Relaxed structures: PtCoO2

Biaxial strain was applied to PtCoO2 in the (11-20) plane. Positive strain is tensile. Indices refer to the conventional cell of the ordered crystal (R-3m). The atoms and the rest of the lattice relaxed, so that the only stress is the imposed one.

PtCoO2 (R-3m), -0.75% biaxial strain in the (11-20) plane, relaxed in PBEsol (Quantum ESPRESSO):
{"group": "C2/m", "cell": {"a": 4.826, "b": 2.826, "c": 6.075, "beta": 105.36}, "sites": [["Co", "2d", 0, 0.5, 0.5], ["O", "4i", 0.1111, 0, 0.3372], ["Pt", "2a", 0, 0, 0]]}

PtCoO2 (R-3m), +0.75% biaxial strain in the (11-20) plane, relaxed in PBEsol (Quantum ESPRESSO):
{"group": "C2/m", "cell": {"a": 4.899, "b": 2.79, "c": 6.167, "beta": 105.36}, "sites": [["Co", "2d", 0, 0.5, 0.5], ["O", "4i", 0.1133, 0, 0.3362], ["Pt", "2a", 0, 0, 0]]}

PtCoO2 (R-3m), +1.5% biaxial strain in the (11-20) plane, relaxed in PBEsol (Quantum ESPRESSO):
{"group": "C2/m", "cell": {"a": 4.936, "b": 2.773, "c": 6.213, "beta": 105.36}, "sites": [["Co", "2d", 0, 0.5, 0.5], ["O", "4i", 0.1142, 0, 0.3359], ["Pt", "2a", 0, 0, 0]]}

PtCoO2 (R-3m), +1.5% biaxial strain in the (11-20) plane, other dimensions held, relaxed in PBEsol (Quantum ESPRESSO):
{"group": "C2/m", "cell": {"a": 4.936, "b": 2.807, "c": 6.213, "beta": 105.36}, "sites": [["Co", "2d", 0, 0.5, 0.5], ["O", "4i", 0.1133, 0, 0.3365], ["Pt", "2a", 0, 0, 0]]}
